Relaxed structures: Nb2Tl5S4Br9

In Nb2Tl5S4Br9, one Tl atom in 10 (6-fold site) was replaced by Cd, In or Pb. All runs used one cell of 40 atoms, in which the atoms and the lattice relaxed.

Nb2Tl5S4Br9 (C2/m), relaxed in r2SCAN:
{"group": "C2/m", "cell": {"a": 12.556, "b": 16.091, "c": 7.266, "beta": 125.36}, "sites": [["Br", "2c", 0, 0, 0.5], ["Br", "8j", 0.0002, 0.2863, 0.7489], ["Br", "8j", 0.2364, 0.1343, 0.2368], ["Nb", "4h", 0, 0.4107, 0.5], ["S", "4i", 0.098, 0.5, 0.3532], ["S", "4i", 0.0984, 0.5, 0.8429], ["Tl", "2a", 0, 0, 0], ["Tl", "8j", 0.2169, 0.1658, 0.717]]}

Nb2Tl5S4Br9 (C2/m), relaxed in PBEsol:
{"group": "C2/m", "cell": {"a": 12.287, "b": 15.831, "c": 7.113, "beta": 125.36}, "sites": [["Br", "2c", 0, 0, 0.5], ["Br", "8j", 0.0001, 0.2847, 0.7503], ["Br", "8j", 0.2353, 0.1352, 0.2356], ["Nb", "4h", 0, 0.4096, 0.5], ["S", "4i", 0.1006, 0.5, 0.3525], ["S", "4i", 0.1007, 0.5, 0.8487], ["Tl", "2a", 0, 0, 0], ["Tl", "8j", 0.2168, 0.1647, 0.717]]}

Nb2Tl5S4Br9 (C2/m), relaxed in HSE06:
{"group": "C2/m", "cell": {"a": 12.7, "b": 16.212, "c": 7.386, "beta": 125.56}, "sites": [["Br", "2c", 0, 0, 0.5], ["Br", "8j", 0.0001, 0.2893, 0.7458], ["Br", "8j", 0.2403, 0.133, 0.2405], ["Nb", "4h", 0, 0.412, 0.5], ["S", "4i", 0.0968, 0.5, 0.3583], ["S", "4i", 0.097, 0.5, 0.8354], ["Tl", "2a", 0, 0, 0], ["Tl", "8j", 0.2153, 0.1682, 0.7152]]}

Cd substituting for Tl (6-fold site) in Nb2Tl5S4Br9 (C2/m), 1 in 10, relaxed in r2SCAN:
{"group": "C2/m", "cell": {"a": 12.145, "b": 16.501, "c": 12.17, "beta": 106.05}, "sites": [["Br", "4i", 0.194, 0, 0.1895], ["Br", "8j", 0.1034, 0.1254, 0.8954], ["Br", "8j", 0.116, 0.3611, 0.3875], ["Br", "8j", 0.1204, 0.2078, 0.6312], ["Br", "8j", 0.1319, 0.2913, 0.1231], ["Cd", "2a", 0, 0, 0], ["Nb", "8j", 0.2493, 0.0862, 0.7494], ["S", "4i", 0.0746, 0.5, 0.1826], ["S", "4i", 0.0756, 0, 0.6786], ["S", "4i", 0.1786, 0.5, 0.0776], ["S", "4i", 0.18, 0, 0.5749], ["Tl", "2d", 0, 0.5, 0.5], ["Tl", "8j", 0.1383, 0.1664, 0.3543], ["Tl", "8j", 0.1437, 0.3318, 0.8629]]}

Cd substituting for Tl (6-fold site) in Nb2Tl5S4Br9 (C2/m), 1 in 10, relaxed in PBEsol:
{"group": "C2/m", "cell": {"a": 11.922, "b": 16.165, "c": 11.94, "beta": 106.2}, "sites": [["Br", "4i", 0.1967, 0, 0.1921], ["Br", "8j", 0.1053, 0.1281, 0.8936], ["Br", "8j", 0.1165, 0.3606, 0.3868], ["Br", "8j", 0.1198, 0.2102, 0.6297], ["Br", "8j", 0.1308, 0.2888, 0.1226], ["Cd", "2a", 0, 0, 0], ["Nb", "8j", 0.2481, 0.0879, 0.7507], ["S", "4i", 0.0719, 0, 0.6785], ["S", "4i", 0.0736, 0.5, 0.1819], ["S", "4i", 0.1782, 0.5, 0.0734], ["S", "4i", 0.1794, 0, 0.5737], ["Tl", "2d", 0, 0.5, 0.5], ["Tl", "8j", 0.14, 0.1647, 0.3553], ["Tl", "8j", 0.1417, 0.3333, 0.8609]]}

Cd substituting for Tl (6-fold site) in Nb2Tl5S4Br9 (C2/m), 1 in 10, relaxed in HSE06:
{"group": "C2/m", "cell": {"a": 12.44, "b": 16.442, "c": 12.448, "beta": 106.33}, "sites": [["Br", "4i", 0.1869, 0, 0.184], ["Br", "8j", 0.1093, 0.1274, 0.8901], ["Br", "8j", 0.1198, 0.3647, 0.3832], ["Br", "8j", 0.1234, 0.2076, 0.632], ["Br", "8j", 0.1322, 0.2926, 0.1252], ["Cd", "2a", 0, 0, 0], ["Nb", "8j", 0.2478, 0.0861, 0.7502], ["S", "4i", 0.079, 0, 0.6821], ["S", "4i", 0.0826, 0.5, 0.1825], ["S", "4i", 0.1794, 0, 0.5809], ["S", "4i", 0.183, 0.5, 0.0812], ["Tl", "2d", 0, 0.5, 0.5], ["Tl", "8j", 0.1321, 0.1693, 0.3509], ["Tl", "8j", 0.1463, 0.3276, 0.8653]]}

In substituting for Tl (6-fold site) in Nb2Tl5S4Br9 (C2/m), 1 in 10, relaxed in r2SCAN:
{"group": "C2/m", "cell": {"a": 12.535, "b": 16.1, "c": 12.532, "beta": 109.09}, "sites": [["Br", "4i", 0.248, 0.5, 0.7487], ["Br", "8j", 0.1167, 0.1332, 0.8825], ["Br", "8j", 0.1183, 0.3653, 0.3818], ["Br", "8j", 0.125, 0.2134, 0.6261], ["Br", "8j", 0.1267, 0.2865, 0.1252], ["In", "2a", 0, 0, 0], ["Nb", "8j", 0.2496, 0.0893, 0.7501], ["S", "4i", 0.0781, 0, 0.6766], ["S", "4i", 0.0788, 0.5, 0.177], ["S", "4i", 0.177, 0, 0.5784], ["S", "4i", 0.1772, 0.5, 0.0784], ["Tl", "2d", 0, 0.5, 0.5], ["Tl", "8j", 0.141, 0.3338, 0.8583], ["Tl", "8j", 0.1424, 0.1655, 0.3586]]}

In substituting for Tl (6-fold site) in Nb2Tl5S4Br9 (C2/m), 1 in 10, relaxed in PBEsol:
{"group": "C2/m", "cell": {"a": 12.265, "b": 15.841, "c": 12.261, "beta": 109.08}, "sites": [["Br", "4i", 0.2498, 0, 0.2493], ["Br", "8j", 0.1162, 0.1342, 0.8831], ["Br", "8j", 0.1177, 0.3645, 0.3824], ["Br", "8j", 0.1243, 0.215, 0.6253], ["Br", "8j", 0.1258, 0.2849, 0.1245], ["In", "2a", 0, 0, 0], ["Nb", "8j", 0.2496, 0.0903, 0.7501], ["S", "4i", 0.0752, 0, 0.6762], ["S", "4i", 0.0758, 0.5, 0.1765], ["S", "4i", 0.1765, 0, 0.5755], ["S", "4i", 0.1767, 0.5, 0.0754], ["Tl", "2d", 0, 0.5, 0.5], ["Tl", "8j", 0.1414, 0.3348, 0.8585], ["Tl", "8j", 0.1423, 0.1644, 0.3584]]}

In substituting for Tl (6-fold site) in Nb2Tl5S4Br9 (C2/m), 1 in 10, relaxed in HSE06:
{"group": "C2/m", "cell": {"a": 12.682, "b": 16.212, "c": 12.681, "beta": 108.7}, "sites": [["Br", "4i", 0.249, 0.5, 0.7496], ["Br", "8j", 0.119, 0.1322, 0.8808], ["Br", "8j", 0.1207, 0.3667, 0.3802], ["Br", "8j", 0.1264, 0.2106, 0.6278], ["Br", "8j", 0.1281, 0.2894, 0.1269], ["In", "2a", 0, 0, 0], ["Nb", "8j", 0.2494, 0.088, 0.7502], ["S", "4i", 0.0817, 0, 0.6794], ["S", "4i", 0.0828, 0.5, 0.1796], ["S", "4i", 0.1789, 0, 0.5824], ["S", "4i", 0.1796, 0.5, 0.0821], ["Tl", "2d", 0, 0.5, 0.5], ["Tl", "8j", 0.1423, 0.3316, 0.8576], ["Tl", "8j", 0.1428, 0.1679, 0.3575]]}

Pb substituting for Tl (6-fold site) in Nb2Tl5S4Br9 (C2/m), 1 in 10, relaxed in r2SCAN:
{"group": "C2/m", "cell": {"a": 12.37, "b": 16.36, "c": 12.403, "beta": 107.96}, "sites": [["Br", "4i", 0.2161, 0, 0.2114], ["Br", "8j", 0.1101, 0.1293, 0.8895], ["Br", "8j", 0.1143, 0.3631, 0.3851], ["Br", "8j", 0.1245, 0.2105, 0.6284], ["Br", "8j", 0.1285, 0.289, 0.125], ["Nb", "8j", 0.2477, 0.4124, 0.2527], ["Pb", "2a", 0, 0, 0], ["S", "4i", 0.075, 0.5, 0.1801], ["S", "4i", 0.0792, 0, 0.6762], ["S", "4i", 0.1762, 0.5, 0.08], ["S", "4i", 0.1797, 0, 0.5753], ["Tl", "2d", 0, 0.5, 0.5], ["Tl", "8j", 0.1356, 0.1674, 0.3577], ["Tl", "8j", 0.1431, 0.331, 0.8644]]}

Pb substituting for Tl (6-fold site) in Nb2Tl5S4Br9 (C2/m), 1 in 10, relaxed in PBEsol:
{"group": "C2/m", "cell": {"a": 12.048, "b": 16.095, "c": 12.084, "beta": 107.53}, "sites": [["Br", "4i", 0.2189, 0, 0.2145], ["Br", "8j", 0.1101, 0.1317, 0.8876], ["Br", "8j", 0.1144, 0.362, 0.3838], ["Br", "8j", 0.1233, 0.2124, 0.6274], ["Br", "8j", 0.1287, 0.2868, 0.1236], ["Nb", "8j", 0.2496, 0.4111, 0.2508], ["Pb", "2a", 0, 0, 0], ["S", "4i", 0.0732, 0.5, 0.1796], ["S", "4i", 0.0743, 0, 0.6767], ["S", "4i", 0.1775, 0.5, 0.0747], ["S", "4i", 0.1802, 0, 0.5733], ["Tl", "2d", 0, 0.5, 0.5], ["Tl", "8j", 0.1394, 0.165, 0.3603], ["Tl", "8j", 0.1401, 0.3345, 0.862]]}

Pb substituting for Tl (6-fold site) in Nb2Tl5S4Br9 (C2/m), 1 in 10, relaxed in HSE06:
{"group": "C2/m", "cell": {"a": 12.547, "b": 16.404, "c": 12.583, "beta": 107.61}, "sites": [["Br", "4i", 0.2118, 0, 0.2066], ["Br", "8j", 0.114, 0.1266, 0.8863], ["Br", "8j", 0.1159, 0.3644, 0.3824], ["Br", "8j", 0.1274, 0.2088, 0.63], ["Br", "8j", 0.129, 0.2909, 0.1267], ["Nb", "8j", 0.2472, 0.4129, 0.2523], ["Pb", "2a", 0, 0, 0], ["S", "4i", 0.0789, 0.5, 0.1834], ["S", "4i", 0.084, 0, 0.678], ["S", "4i", 0.1774, 0.5, 0.084], ["S", "4i", 0.184, 0, 0.5799], ["Tl", "2d", 0, 0.5, 0.5], ["Tl", "8j", 0.13, 0.1694, 0.3559], ["Tl", "8j", 0.1471, 0.3288, 0.8671]]}
